Monoclinic RbFeSn3O8 from first principles

The starting structure is that of KFeSn3O8 (Cm), with K replaced by Rb.

Method
VASP relaxed the atoms and the lattice in PBE+U, with PBE PAW potentials (O, Fe_pv, Rb_sv, Sn_d), a 520 eV cutoff, Gaussian smearing of 0.05 eV, U = 5.3 eV on Fe d and 4×3×3 k-points along the computed cell's own vectors. r2SCAN was run once at that geometry, with no U, from the same starting spins. The spins are collinear and spin–orbit coupling is left out, so no moment has an orbital part. An atom's moment is the part within a sphere round it, so the atoms' moments needn't add up to the cell's. In a test, such moments on V to Ni lay typically 0.2 to 0.4 μB from measured ordered moments. In a test, a search of spin orders like the one below ended with antiparallel spins for three in four known antiferromagnets, and with parallel ones for seven in eight ferromagnets.

Computing times, on virtual CPUs of a shared Intel Xeon server
Method | k-points | Work | Runs | Total CPU time
PBE+U (VASP) | 4×3×3 | 1 cell of 26 atoms, relaxed | 8 | 5.6 h
r2SCAN (VASP) | 4×3×3 | 1 cell of 26 atoms, fixed geometry | 1 | 80 min
A total includes any relaxation, mostly from another method's geometry, and further runs for band edges, spin states, other properties or references, whose cells and meshes can differ.

The PBE+U formation energy is against the pure elements, each relaxed by the same method but with no U on Fe. It includes the fitted corrections of Wang et al. (2021) that the Materials Project uses: −0.687 eV for each O and −2.256 eV for each Fe. In a test on known compounds, such values lay typically 0.05 eV per atom from measured enthalpies, and over 0.18 in one case of ten. It doesn't show whether the crystal is stable against other compounds.

Structure
The crystal is monoclinic (Cm). Its 26-atom cell in extended XYZ format, in Å:
26
Lattice="0 -6.4338 0 -7.4675 1.6084 -0.0234 -0.0295 1.6084 -7.5531" pbc="T T T"
O -2.665 1.608 -7.219
O -4.789 -1.608 -0.419
O -0.407 0 -2.672
O -7.125 0 -4.831
O -5.293 0 -2.811
O -2.204 0 -4.753
O -4.669 1.608 -5.356
O -2.891 -1.608 -2.214
O -2.665 -1.608 -7.219
O -4.789 -4.825 -0.419
O -0.407 -3.217 -2.672
O -7.125 -3.217 -4.831
O -5.293 -3.217 -2.811
O -2.204 -3.217 -4.753
O -4.669 -1.608 -5.356
O -2.891 -4.825 -2.214
Fe -3.847 0 -1.411
Fe -3.847 -3.217 -1.411
Rb -7.382 0 -0.042
Rb -7.382 -3.217 -0.042
Sn -3.64 0 -6.276
Sn -6.076 1.608 -3.846
Sn -1.463 -1.608 -3.632
Sn -3.64 -3.217 -6.276
Sn -6.076 -1.608 -3.846
Sn -1.463 -4.825 -3.632

Spin moments in μB, in the same order of atoms:
PBE+U: 0.06 0.00 0.00 0.01 0.06 0.00 0.00 0.00 −0.06 0.00 0.00 −0.01 −0.06 0.00 0.00 0.00 4.30 −4.30 0.00 0.00 0.00 0.00 0.00 0.00 0.00 0.00
r2SCAN: 0.08 0.00 −0.01 0.01 0.08 −0.01 0.00 0.00 −0.08 0.00 0.01 −0.01 −0.08 0.01 0.00 0.00 4.14 −4.14 0.00 0.00 0.00 0.00 0.00 0.00 0.00 0.00

Results
Net spin moment of the 26-atom cell: PBE+U gives 0.00 μB, r2SCAN gives 0.00 μB
Formation energy: PBE+U gives −2.024 eV/atom
Volume: PBE+U gives 13.96 Å³ per atom

In PBE+U the state given has antiparallel spins that cancel, and a gap at the computed k-points. Its spins started with sizes of 5 μB on Fe. The cell was doubled to hold this order. The crystal was first relaxed from a start with parallel spins, and two other patterns of signs were then tried at that geometry. The lower lay 17 meV per atom of Fe below the first state, so it was relaxed in its turn and is the one given. The first had parallel spins, with a net moment of 10.00 μB for this cell. An order that wasn't tried may lie lower. The relaxation kept the symmetry of the atoms and their starting spins. Any distortions of under 0.02 Å were then averaged out.